K5CoP2 (P63/mmc)

The starting structure is that of K5AuP2 (P63/mmc), with Au replaced by Co.

VASP relaxed the atoms and the lattice in PBE, with PBE PAW potentials (P, K_sv, Co), a 520 eV cutoff, Gaussian smearing of 0.1 eV and 6×6×2 k-points along the computed cell's own vectors. The spins are collinear and spin–orbit coupling is left out, so no moment has an orbital part. An atom's moment is the part within a sphere round it, so the atoms' moments needn't add up to the cell's. In a test, such moments on V to Ni lay typically 0.2 to 0.4 μB from measured ordered moments. In a test, a search of spin orders like the one below ended with antiparallel spins for three in four known antiferromagnets, and with parallel ones for seven in eight ferromagnets.

Computing times, on virtual CPUs of a shared server
Method | k-points | Work | Runs | Total CPU time
PBE (VASP) | 6×6×2 | 1 cell of 16 atoms, relaxed | 3 | 93 min
A total includes any relaxation, mostly from another method's geometry, and further runs for band edges, spin states, other properties or references, whose cells and meshes can differ.

The PBE formation energy is against the pure elements, each relaxed by the same method, and has no fitted corrections. In a test on known compounds, such values lay typically 0.05 eV per atom from measured enthalpies, and over 0.18 in one case of ten. It doesn't show whether the crystal is stable against other compounds.

The crystal is hexagonal (P63/mmc). Its 16-atom cell in extended XYZ format, in Å:
16
Lattice="5.6823 0 0 -2.8411 4.921 0 0 0 18.3101" pbc="T T T"
P 0 3.281 2.368
P 2.841 1.64 11.523
P 2.841 1.64 15.943
P 0 3.281 6.788
K 0 0 15.555
K 0 0 11.911
K 0 3.281 13.733
K 0 0 6.399
K 0 3.281 10.089
K 2.841 1.64 4.578
K 2.841 1.64 8.221
K 2.841 1.64 0.934
K 0 3.281 17.376
K 0 0 2.756
Co 2.841 1.64 13.733
Co 0 3.281 4.578

Spin moments in μB, in the same order of atoms:
PBE: 0.05 0.05 0.05 0.05 0.00 0.00 −0.01 0.00 0.01 −0.01 0.01 0.01 0.01 0.00 1.62 1.62

Property | Method and value
Net spin moment of the 16-atom cell | PBE gives 4.05 μB
Formation energy | PBE gives −0.182 eV/atom
Volume | PBE gives 32.00 Å³ per atom

In PBE the state given has parallel spins, and no gap or one of under 0.1 eV. Its spins started with sizes of 2.5 μB on Co. The crystal was first relaxed from a start with parallel spins, and one other pattern of signs was then tried at that geometry. The first state is the one given. The other had antiparallel spins that cancel, and lay within 1 meV per atom of Co of it, above or below. So small a difference leaves the true order open. The relaxation kept the symmetry of the atoms and their starting spins. Any distortions of under 0.02 Å were then averaged out.